Relaxed structures: Sn2SiGe3

One point defect at a time was put into Sn2SiGe3: Ge vacancy (next to 4 Sn); Ge-on-Sn antisite. The perfect cell has 30 atoms. Its lattice was held, and the atoms relaxed.

A neutral Ge vacancy (next to 4 Sn) in Sn2SiGe3 (I-4m2), 30-atom cell, relaxed in r2SCAN:
{"group": "I-4", "cell": {"a": 9.356, "c": 17.871}, "sites": [["Ge", "4e", 0, 0, 0.1756], ["Ge", "8g", 0.0957, 0.297, 0.6756], ["Ge", "8g", 0.0964, 0.2979, 0.3232], ["Ge", "8g", 0.1266, 0.3064, 0.0021], ["Si", "2c", 0, 0.5, 0.25], ["Si", "8g", 0.1043, 0.7969, 0.7519], ["Sn", "4f", 0, 0.5, 0.586], ["Sn", "8g", 0.0781, 0.8457, 0.414], ["Sn", "8g", 0.0907, 0.7916, 0.0873]]}

A neutral Ge vacancy (next to 4 Sn) in Sn2SiGe3 (I-4m2), 30-atom cell, relaxed in PBEsol:
{"group": "I-4", "cell": {"a": 9.342, "c": 17.827}, "sites": [["Ge", "4e", 0, 0, 0.1763], ["Ge", "8g", 0.0938, 0.2969, 0.324], ["Ge", "8g", 0.0968, 0.2952, 0.6753], ["Ge", "8g", 0.1255, 0.3058, 0.0018], ["Si", "2c", 0, 0.5, 0.25], ["Si", "8g", 0.1045, 0.7975, 0.7514], ["Sn", "4f", 0, 0.5, 0.5866], ["Sn", "8g", 0.0776, 0.8477, 0.4178], ["Sn", "8g", 0.0908, 0.7915, 0.0877]]}

A neutral Ge-on-Sn antisite in Sn2SiGe3 (I-4m2), 30-atom cell, relaxed in r2SCAN:
30
Lattice="4.1842 -8.3685 0 -8.3685 -4.1842 0 -6.2764 2.0921 -8.9354" pbc="T T T"
Ge -8.384 -6.296 -7.613
Ge -4.2 -6.263 -7.641
Ge -12.537 -2.106 -7.641
Ge -8.353 -2.072 -7.613
Ge -4.184 -2.092 -7.625
Sn -8.382 -8.4 -6.017
Sn -4.17 -8.337 -6.017
Sn -8.368 -4.184 -6.049
Sn -4.155 -4.194 -6.019
Sn -4.213 0.01 -6.019
Ge -6.276 -8.368 -4.465
Ge -10.462 -4.216 -4.479
Ge -6.275 -4.152 -4.479
Ge -2.098 -8.247 -4.381
Ge -2.086 -4.305 -4.381
Sn -6.31 -10.48 -2.905
Sn -6.243 -6.257 -2.905
Ge -2.092 -6.276 -2.878
Sn -6.291 -2.053 -2.897
Sn -2.077 -2.131 -2.897
Ge -4.085 -6.27 -1.381
Ge -0.099 -6.283 -1.381
Ge -4.209 -10.461 -1.309
Ge -4.184 -2.092 -1.318
Ge 0.025 -2.092 -1.309
Si -4.176 -8.354 -0.017
Si -0.03 -8.367 -0.018
Si -4.155 -4.185 -0.018
Si -0.008 -4.199 -0.017
Si 0 0 0.001

A neutral Ge-on-Sn antisite in Sn2SiGe3 (I-4m2), 30-atom cell, relaxed in PBEsol:
30
Lattice="4.1781 -8.3561 0 -8.3561 -4.1781 0 -6.2671 2.089 -8.9134" pbc="T T T"
Si -6.267 2.089 -8.912
Ge -8.372 -6.288 -7.599
Ge -4.195 -6.253 -7.627
Ge -12.517 -2.103 -7.627
Ge -8.34 -2.068 -7.599
Ge -4.178 -2.089 -7.61
Sn -8.37 -8.389 -6.004
Sn -4.164 -8.323 -6.004
Sn -8.356 -4.178 -6.038
Sn -4.146 -4.187 -6.007
Sn -4.21 0.009 -6.007
Ge -6.267 -8.356 -4.453
Ge -10.447 -4.211 -4.469
Ge -6.265 -4.145 -4.469
Ge -2.096 -8.234 -4.37
Ge -2.082 -4.3 -4.37
Sn -6.301 -10.466 -2.895
Ge -2.089 -6.267 -2.867
Sn -6.233 -6.246 -2.895
Sn -2.073 -2.128 -2.888
Sn -6.283 -2.05 -2.888
Ge -4.079 -6.26 -1.373
Ge -0.099 -6.274 -1.373
Ge -4.204 -10.445 -1.301
Ge -4.178 -2.089 -1.311
Ge 0.026 -2.089 -1.301
Si -0.03 -8.354 -0.018
Si -4.171 -8.339 -0.018
Si -4.148 -4.18 -0.018
Si -0.007 -4.195 -0.018
